Computed properties of TaNb3CN (Imm2)

This crystal was derived from TaMo3CN (Imm2; itself made from Mo2N by substitution) by replacing Mo by Nb.

r2SCAN: meta-GGA DFT (our DFT code), gave the structure
PBEsol: plane-wave DFT (our DFT code), relaxed for itself

Computing times, on virtual CPUs of a shared AMD EPYC server
Method | k-points | One run
r2SCAN (our DFT code) | 12×12×12 | 2 min on 1 CPU
PBEsol (our DFT code) | 12×12×12 | 76 s on 1 CPU
OFR2 (VASP) | 12×12×12 | not given
r2SCAN+SOC (our DFT code) | 12×12×12 | 2.8 min on 2 CPUs
HSE06 (our DFT code) | 10×10×10 | 55 s on 8 CPUs
HSEsol+SOC (our DFT code) | 10×10×10 | 5.7 min on 16 CPUs
One run is the wall time to compute the 6-atom cell from scratch, at fixed geometry with those k-points, plus any analysis of its bands, orbitals and charges, which differs between methods.

The formation energy's elemental references include diamond-cubic C. The plasma energy is the unscreened one, from the bands' slopes on the Fermi surface, which was sampled on a fine grid of its own, and not on the k-mesh. It is not the plasmon's energy, which is shifted by transitions between bands. Among metals that have been measured, Drude fits to optical data mostly come within 10% of such values for simple and noble metals. They are up to about 40% lower for transition metals and their compounds, and lower still for strongly correlated ones. The mean over directions is a root mean square. Spin-orbit coupling can matter with Ta: in tests on metals with 5d elements, it lowered the plasma energy by 5% typically and 17% at most. The product ρλ of resistivity and mean free path follows from the Fermi surface alone, which was sampled on a fine grid of its own, and not on the k-mesh. It assumes one mean free path λ for all electrons, and gives neither ρ nor λ by itself. The smaller it is, the less resistivity a thin film's or wire's surfaces add. As a guide to real films it is rough: among metals that have been measured, fits to resistivity against thickness match it for some, and are larger for most, at times tenfold. The mean over directions is a harmonic one. Spin-orbit coupling can matter with Ta: in tests on W and Pt, it raised ρλ by 10 to 25%.

data_TaNb3CN
_symmetry_space_group_name_H-M 'Imm2'
_symmetry_Int_Tables_number 44
_cell_length_a 4.372
_cell_length_b 4.433
_cell_length_c 8.624
_cell_angle_alpha 90
_cell_angle_beta 90
_cell_angle_gamma 90
loop_
_atom_site_label
_atom_site_fract_x
_atom_site_fract_y
_atom_site_fract_z
C1 0 0 0.4998
N1 0.5 0 0.2515
Nb1 0.5 0 0.0065
Nb2 0 0 0.2546
Nb3 0 0 0.7456
Ta1 0.5 0 0.4919

At 0 K, r2SCAN finds no imaginary vibration in a supercell of 384 atoms.

Formation energy (eV/atom): r2SCAN gives −0.706, PBEsol gives −0.703
Volume per atom (Å³): r2SCAN gives 13.93, PBEsol gives 13.67
Drude plasma energy (mean over directions), in eV: r2SCAN gives 3.45, PBEsol gives 3.45
Resistivity times mean free path, ρλ (mean over directions), in 10⁻¹⁶ Ω m²: r2SCAN gives 12.4, PBEsol gives 11.6

It has no band gap in r2SCAN, and the states at the Fermi level are mainly Nb d and Ta d. It has none in HSE06 or HSEsol+SOC either.